Relaxed structures: IrNi2Au

Films of IrNi2Au with (110) faces were cut to different thicknesses. Each has the bulk's composition, and bare surfaces. Indices refer to the conventional cell of the ordered crystal (Pmmm). The in-plane lattice was held at the bulk's, and all atoms relaxed.

The (110) surface of IrNi2Au (Pmmm), 4.3 Å film, spin-polarized, relaxed in PBE (Quantum ESPRESSO):
8
Lattice="5.5755 0 0 0 4.502 0 0 0 15.1703" pbc="T T F"
Au 2.788 2.83 6.347
Ni 1.27 0.544 6.541
Ni 4.306 0.544 6.541
Ir 0 2.826 6.582
Ir 0 1.185 8.589
Ni 1.27 3.467 8.629
Ni 4.306 3.467 8.629
Au 2.788 1.181 8.824
